TiNb2Ru6Al3 (Immm)

The starting structure is that of NbRu2Al (Fm-3m), with 1/3 of the Nb replaced by Ti in one ordered arrangement.

Method
The geometry is from r2SCAN (our DFT code, 500 eV cutoff) under symmetry constraints. Single-point runs followed with the hybrid HSE06 (our DFT code). Values from PBEsol (our DFT code) and the machine-learned potential MACE-MPA-0 follow a separate relaxation.

Computing times, on virtual CPUs of a shared Intel Xeon server
Method | k-points | One run
r2SCAN (our DFT code) | 8×8×8 | 2.2 min on 2 CPUs
r2SCAN (VASP) | 8×8×8 | not given
PBEsol (our DFT code) | 8×8×8 | 2.1 min on 1 CPU
HSE06 (our DFT code) | 8×8×8 | 2.7 min on 16 CPUs
HSE12s (our DFT code) | 8×8×8 | 2.3 min on 16 CPUs
MACE-MPA-0 | n/a | under 1 s on 1 CPU
One run is the wall time to compute the 12-atom cell from scratch, at fixed geometry with those k-points, plus any analysis of its bands, orbitals and charges, which differs between methods.

HSE06 tends to make a metal's bands too wide and its moments too large, so a GGA is often nearer to measurement. The density of states is a broadened average over interpolated bands, and can be 20% or more from the value at the Fermi level itself.

Structure
The crystal is orthorhombic (Immm). Its primitive cell in extended XYZ format, in Å:
12
Lattice="-4.3277 0 0 0 6.119 0 2.1638 -3.0595 -6.4911" pbc="T T T"
Al 0 0 0
Al 0 0 -4.337
Al -2.164 3.059 -2.154
Ti 0 3.059 0
Nb -2.164 0 -2.153
Nb 0 3.059 -4.338
Ru -2.164 -1.522 -4.335
Ru -2.164 1.543 0
Ru 0 1.537 -2.156
Ru -2.164 1.522 -4.335
Ru -2.164 4.576 0
Ru 0 4.582 -2.156

Properties
Property | r2SCAN | HSE06 | PBEsol | MACE-MPA-0
Formation energy (eV/atom) | −0.792 | n/a | −0.683 | −0.702
Volume per atom (Å³) | 14.32 | n/a | 14.13 | 14.69
Bulk modulus (GPa) | n/a | n/a | 242 | 254
Density of states within 0.4 eV of E_F (states/eV per atom) | 0.48 | 0.38 | 0.49 | n/a
Shear modulus (GPa) | n/a | n/a | 116 | 130
Debye temperature from elasticity (K) | n/a | n/a | 493 | 525

It has no band gap in r2SCAN, and the states at the Fermi level are mainly Ru d. It has none in HSE06 or HSE12s either.

Stability
At 0 K, PBEsol finds no imaginary vibration at the zone centre.